Relaxed structures: YbCuAs2

In YbCuAs2, one As atom in 16 (8-fold site) was replaced by Si, Ge or Sn. All runs used one cell of 32 atoms, in which the atoms and the lattice relaxed.

YbCuAs2 (P4/nmm), relaxed in PBEsol (our DFT code):
{"group": "P4/nmm", "origin": 2, "cell": {"a": 3.875, "c": 9.449}, "sites": [["As", "2b", 0.25, 0.75, 0.5], ["As", "2c", 0.25, 0.25, 0.8409], ["Cu", "2a", 0.25, 0.75, 0], ["Yb", "2c", 0.25, 0.25, 0.2608]]}

YbCuAs2 (P4/nmm), relaxed in SOGGA (VASP):
{"group": "P4/nmm", "origin": 2, "cell": {"a": 3.815, "c": 9.49}, "sites": [["As", "2b", 0.25, 0.75, 0.5], ["As", "2c", 0.25, 0.25, 0.8344], ["Cu", "2a", 0.25, 0.75, 0], ["Yb", "2c", 0.25, 0.25, 0.2623]]}

Si substituting for As (8-fold site) in YbCuAs2 (P4/nmm), 1 in 16, relaxed in r2SCAN (our DFT code):
{"group": "I-4m2", "cell": {"a": 7.753, "c": 19.605}, "sites": [["As", "2b", 0, 0, 0.5], ["As", "4f", 0, 0.5, 0.0004], ["As", "8g", 0.242, 0.242, 0], ["As", "8i", 0, 0.2489, 0.3269], ["As", "8i", 0, 0.2498, 0.8275], ["Cu", "2c", 0, 0.5, 0.25], ["Cu", "2d", 0, 0.5, 0.75], ["Cu", "4e", 0, 0, 0.2498], ["Cu", "8h", 0.2489, 0.2511, 0.75], ["Si", "2a", 0, 0, 0], ["Yb", "8i", 0, 0.2496, 0.6169], ["Yb", "8i", 0, 0.2527, 0.1199]]}

Si substituting for As (8-fold site) in YbCuAs2 (P4/nmm), 1 in 16, relaxed in PBEsol (our DFT code):
{"group": "I-4m2", "cell": {"a": 7.72, "c": 18.955}, "sites": [["As", "2b", 0, 0, 0.5], ["As", "4f", 0, 0.5, 0.0003], ["As", "8g", 0.2431, 0.2431, 0], ["As", "8i", 0, 0.249, 0.3294], ["As", "8i", 0, 0.2496, 0.8303], ["Cu", "2c", 0, 0.5, 0.25], ["Cu", "2d", 0, 0.5, 0.75], ["Cu", "4e", 0, 0, 0.2499], ["Cu", "8h", 0.2488, 0.2512, 0.75], ["Si", "2a", 0, 0, 0], ["Yb", "8i", 0, 0.2496, 0.6183], ["Yb", "8i", 0, 0.2523, 0.1207]]}

Si substituting for As (8-fold site) in YbCuAs2 (P4/nmm), 1 in 16, relaxed in SOGGA (VASP):
{"group": "I-4m2", "cell": {"a": 7.607, "c": 19.006}, "sites": [["As", "2b", 0, 0, 0.5], ["As", "4f", 0, 0.5, 0.0001], ["As", "8g", 0.2431, 0.2431, 0], ["As", "8i", 0, 0.2499, 0.3329], ["As", "8i", 0, 0.2502, 0.8329], ["Cu", "2c", 0, 0.5, 0.25], ["Cu", "2d", 0, 0.5, 0.75], ["Cu", "4e", 0, 0, 0.2503], ["Cu", "8h", 0.2496, 0.2504, 0.75], ["Si", "2a", 0, 0, 0], ["Yb", "8i", 0, 0.2493, 0.1194], ["Yb", "8i", 0, 0.2497, 0.6184]]}

Ge substituting for As (8-fold site) in YbCuAs2 (P4/nmm), 1 in 16, relaxed in r2SCAN (our DFT code):
{"group": "I-4m2", "cell": {"a": 7.782, "c": 19.542}, "sites": [["As", "2b", 0, 0, 0.5], ["As", "4f", 0, 0.5, 0.0004], ["As", "8g", 0.2473, 0.2473, 0], ["As", "8i", 0, 0.2487, 0.3266], ["As", "8i", 0, 0.2496, 0.8276], ["Cu", "2c", 0, 0.5, 0.25], ["Cu", "2d", 0, 0.5, 0.75], ["Cu", "4e", 0, 0, 0.2494], ["Cu", "8h", 0.2487, 0.2513, 0.75], ["Ge", "2a", 0, 0, 0], ["Yb", "8i", 0, 0.2498, 0.6177], ["Yb", "8i", 0, 0.2539, 0.1201]]}

Ge substituting for As (8-fold site) in YbCuAs2 (P4/nmm), 1 in 16, relaxed in PBEsol (our DFT code):
{"group": "I-4m2", "cell": {"a": 7.749, "c": 18.907}, "sites": [["As", "2b", 0, 0, 0.5], ["As", "4f", 0, 0.5, 0.0003], ["As", "8g", 0.2481, 0.2481, 0], ["As", "8i", 0, 0.2487, 0.329], ["As", "8i", 0, 0.2494, 0.8304], ["Cu", "2c", 0, 0.5, 0.25], ["Cu", "2d", 0, 0.5, 0.75], ["Cu", "4e", 0, 0, 0.2495], ["Cu", "8h", 0.2486, 0.2514, 0.75], ["Ge", "2a", 0, 0, 0], ["Yb", "8i", 0, 0.2497, 0.619], ["Yb", "8i", 0, 0.2538, 0.1211]]}

Ge substituting for As (8-fold site) in YbCuAs2 (P4/nmm), 1 in 16, relaxed in SOGGA (VASP):
{"group": "I-4m2", "cell": {"a": 7.622, "c": 19.002}, "sites": [["As", "2b", 0, 0, 0.5], ["As", "4f", 0, 0.5, 0.0001], ["As", "8g", 0.2475, 0.2475, 0], ["As", "8i", 0, 0.2497, 0.3327], ["As", "8i", 0, 0.25, 0.8329], ["Cu", "2c", 0, 0.5, 0.25], ["Cu", "2d", 0, 0.5, 0.75], ["Cu", "4e", 0, 0, 0.2501], ["Cu", "8h", 0.2496, 0.2504, 0.75], ["Ge", "2a", 0, 0, 0], ["Yb", "8i", 0, 0.2498, 0.6189], ["Yb", "8i", 0, 0.2504, 0.1196]]}

Sn substituting for As (8-fold site) in YbCuAs2 (P4/nmm), 1 in 16, relaxed in r2SCAN (our DFT code) (doubtful):
{"group": "I-4m2", "cell": {"a": 7.843, "c": 19.502}, "sites": [["As", "2b", 0, 0, 0.5], ["As", "4f", 0, 0.5, 0.0012], ["As", "8g", 0.2468, 0.2468, 0.5], ["As", "8i", 0, 0.2469, 0.3253], ["As", "8i", 0, 0.2493, 0.8282], ["Cu", "2c", 0, 0.5, 0.25], ["Cu", "2d", 0, 0.5, 0.75], ["Cu", "4e", 0, 0, 0.2484], ["Cu", "8h", 0.2468, 0.2532, 0.75], ["Sn", "2a", 0, 0, 0], ["Yb", "8i", 0, 0.2503, 0.6183], ["Yb", "8i", 0, 0.26, 0.1233]]}

Sn substituting for As (8-fold site) in YbCuAs2 (P4/nmm), 1 in 16, relaxed in PBEsol (our DFT code):
{"group": "I-4m2", "cell": {"a": 7.804, "c": 18.9}, "sites": [["As", "2b", 0, 0, 0.5], ["As", "4f", 0, 0.5, 0.0009], ["As", "8g", 0.2459, 0.2459, 0.5], ["As", "8i", 0, 0.2469, 0.3277], ["As", "8i", 0, 0.2489, 0.8309], ["Cu", "2c", 0, 0.5, 0.25], ["Cu", "2d", 0, 0.5, 0.75], ["Cu", "4e", 0, 0, 0.2486], ["Cu", "8h", 0.2468, 0.2532, 0.75], ["Sn", "2a", 0, 0, 0], ["Yb", "8i", 0, 0.2502, 0.6197], ["Yb", "8i", 0, 0.2597, 0.1239]]}

Sn substituting for As (8-fold site) in YbCuAs2 (P4/nmm), 1 in 16, relaxed in SOGGA (VASP):
{"group": "I-4m2", "cell": {"a": 7.673, "c": 18.995}, "sites": [["As", "2b", 0, 0, 0.5], ["As", "4f", 0, 0.5, 0.0007], ["As", "8g", 0.2465, 0.2465, 0.5], ["As", "8i", 0, 0.2479, 0.3316], ["As", "8i", 0, 0.2498, 0.8332], ["Cu", "2c", 0, 0.5, 0.25], ["Cu", "2d", 0, 0.5, 0.75], ["Cu", "4e", 0, 0, 0.2492], ["Cu", "8h", 0.2482, 0.2518, 0.75], ["Sn", "2a", 0, 0, 0], ["Yb", "8i", 0, 0.2503, 0.6193], ["Yb", "8i", 0, 0.2559, 0.122]]}
